Relaxed structures: HfZr2VTe8

One point defect at a time was put into HfZr2VTe8: Te vacancy (site 1 of 4); Te vacancy (site 2 of 4). The perfect cell has 24 atoms. Its lattice was held, and the atoms relaxed.

A neutral Te vacancy (site 1 of 4) in HfZr2VTe8 (P2/m), 24-atom cell, spin-polarized, relaxed in r2SCAN+D3(BJ):
23
Lattice="0 -7.8113 0 6.8147 -3.9057 -0.0004 -0.0007 3.9057 13.2412" pbc="T T T"
Zr 3.39 -5.858 0.027
Zr 3.386 -1.953 0.008
Te 4.537 -7.811 1.807
Te 1.114 -5.858 1.792
Te 4.537 -3.906 1.807
Te 1.112 -1.953 1.793
Te 2.249 -3.951 4.876
Te 5.803 -1.953 4.916
Te 2.249 0.046 4.876
Hf 3.435 -1.953 6.548
Hf 3.142 -5.858 6.747
V 0.139 -4.173 6.711
V 0.139 0.267 6.711
Te 0.992 -1.953 8.059
Te 4.644 -7.782 8.207
Te 4.644 -3.935 8.207
Te 1.101 -5.858 8.551
Te 5.652 -5.858 11.444
Te 2.256 -3.895 11.454
Te 5.636 -1.953 11.458
Te 2.256 -0.011 11.454
Zr 6.794 -3.907 13.236
Zr 6.794 0.001 13.236

A neutral Te vacancy (site 1 of 4) in HfZr2VTe8 (P2/m), 24-atom cell, spin-polarized, relaxed in rVV10:
23
Lattice="0 -7.9218 0 6.8621 -3.9609 0.0004 0.0008 3.9609 13.3106" pbc="T T T"
Zr 3.415 -5.941 0.031
Zr 3.405 -1.98 0.012
Te 4.564 -7.92 1.842
Te 1.115 -5.941 1.819
Te 4.564 -3.963 1.842
Te 1.109 -1.98 1.823
Te 2.246 -3.996 4.879
Te 5.854 -1.98 4.94
Te 2.246 0.035 4.879
Hf 3.456 -1.98 6.584
Hf 3.166 -5.941 6.758
V 0.16 -4.234 6.754
V 0.16 0.273 6.754
Te 0.993 -1.98 8.125
Te 4.687 -7.889 8.259
Te 4.687 -3.993 8.259
Te 1.112 -5.941 8.609
Te 5.695 -5.941 11.482
Te 2.278 -3.949 11.492
Te 5.677 -1.98 11.496
Te 2.278 -0.012 11.492
Zr 6.841 -3.963 13.304
Zr 6.841 0.002 13.304

A neutral Te vacancy (site 2 of 4) in HfZr2VTe8 (P2/m), 24-atom cell, spin-polarized, relaxed in r2SCAN+D3(BJ):
23
Lattice="0 -7.8113 0 6.8147 -3.9057 -0.0004 -0.0007 3.9057 13.2412" pbc="T T T"
Zr 3.414 -1.953 0.011
Te 4.57 -7.796 1.797
Te 4.57 -3.921 1.797
Te 1.123 -1.953 1.788
Te 5.701 -5.858 4.926
Te 2.199 -3.898 4.905
Te 2.199 -0.007 4.905
Te 5.811 -1.953 5.048
V 6.805 -7.659 6.639
Hf 3.364 -5.858 6.633
V 6.805 -4.058 6.639
Hf 3.432 -1.953 6.589
Te 1.001 -5.858 8.209
Te 4.582 -7.797 8.338
Te 4.582 -3.92 8.338
Te 1.108 -1.953 8.336
Te 5.692 -1.953 11.419
Te 5.702 -5.858 11.462
Te 2.262 -3.891 11.463
Te 2.262 -0.015 11.463
Zr 6.802 -3.876 13.209
Zr 3.474 -1.953 13.198
Zr 6.802 -0.03 13.209

A neutral Te vacancy (site 2 of 4) in HfZr2VTe8 (P2/m), 24-atom cell, spin-polarized, relaxed in rVV10:
23
Lattice="0 -7.9218 0 6.8621 -3.9609 0.0004 0.0008 3.9609 13.3106" pbc="T T T"
Zr 3.438 -1.98 0.021
Te 4.595 -7.907 1.836
Te 4.595 -3.976 1.836
Te 1.127 -1.98 1.825
Te 5.753 -5.941 4.936
Te 2.207 -3.956 4.91
Te 2.207 -0.005 4.91
Te 5.862 -1.98 5.047
Hf 3.464 -1.98 6.612
V 6.854 -7.767 6.669
Hf 3.387 -5.941 6.667
V 6.854 -4.116 6.669
Te 1.003 -5.941 8.266
Te 4.624 -7.908 8.393
Te 4.624 -3.975 8.393
Te 1.106 -1.98 8.384
Te 5.753 -5.941 11.519
Te 2.283 -3.945 11.51
Te 5.733 -1.98 11.463
Te 2.283 -0.016 11.51
Zr 6.844 -3.916 13.284
Zr 3.498 -1.98 13.279
Zr 6.844 -0.045 13.284
